Relaxed structures: Ta5B6

In Ta5B6, every B atom was replaced by C or Al. Each began in the structure of Ta5B6, and the atoms and the lattice relaxed within its symmetry.

Ta5B6 (Cmmm), relaxed in r2SCAN (VASP):
{"group": "Cmmm", "cell": {"a": 3.146, "b": 22.673, "c": 3.29}, "sites": [["B", "4i", 0, 0.2733, 0], ["B", "4j", 0, 0.0824, 0.5], ["B", "4j", 0, 0.4604, 0.5], ["Ta", "2a", 0, 0, 0], ["Ta", "4i", 0, 0.3857, 0], ["Ta", "4j", 0, 0.1943, 0.5]]}

Ta5B6 (Cmmm), relaxed in PBEsol (GPAW):
{"group": "Cmmm", "cell": {"a": 3.135, "b": 22.597, "c": 3.276}, "sites": [["B", "4i", 0, 0.2732, 0], ["B", "4j", 0, 0.0825, 0.5], ["B", "4j", 0, 0.4603, 0.5], ["Ta", "2a", 0, 0, 0], ["Ta", "4i", 0, 0.3855, 0], ["Ta", "4j", 0, 0.1943, 0.5]]}

Ta5C6 (Cmmm), relaxed in PBEsol (GPAW) (doubtful: the cells may differ in a second way, such as a distortion that only some of them made, so their differences needn't come from the stated change):
{"group": "Cmmm", "cell": {"a": 3.069, "b": 27.49, "c": 3.014}, "sites": [["C", "4i", 0, 0.3097, 0], ["C", "4j", 0, 0.1121, 0.5], ["C", "4j", 0, 0.4716, 0.5], ["Ta", "2a", 0, 0, 0], ["Ta", "4i", 0, 0.4076, 0], ["Ta", "4j", 0, 0.1841, 0.5]]}

Ta5Al6 (Cmmm), unstable to distortion according to a learned potential, relaxed in PBEsol (GPAW):
{"group": "Cmmm", "cell": {"a": 4.412, "b": 28.526, "c": 2.85}, "sites": [["Al", "4i", 0, 0.275, 0], ["Al", "4j", 0, 0.0909, 0.5], ["Al", "4j", 0, 0.4563, 0.5], ["Ta", "2a", 0, 0, 0], ["Ta", "4i", 0, 0.3696, 0], ["Ta", "4j", 0, 0.1862, 0.5]]}

Ta5C6 (Cmmm), held on the lattice of Ta5B6, relaxed in r2SCAN (VASP):
{"group": "Cmmm", "cell": {"a": 3.146, "b": 22.674, "c": 3.291}, "sites": [["C", "4i", 0, 0.301, 0], ["C", "4j", 0, 0.1123, 0.5], ["C", "4j", 0, 0.4687, 0.5], ["Ta", "2a", 0, 0, 0], ["Ta", "4i", 0, 0.3976, 0], ["Ta", "4j", 0, 0.1967, 0.5]]}

Ta5C6 (Cmmm), held on the lattice of Ta5B6, relaxed in PBEsol (GPAW):
{"group": "Cmmm", "cell": {"a": 3.135, "b": 22.597, "c": 3.276}, "sites": [["C", "4i", 0, 0.3001, 0], ["C", "4j", 0, 0.111, 0.5], ["C", "4j", 0, 0.4683, 0.5], ["Ta", "2a", 0, 0, 0], ["Ta", "4i", 0, 0.3968, 0], ["Ta", "4j", 0, 0.1969, 0.5]]}
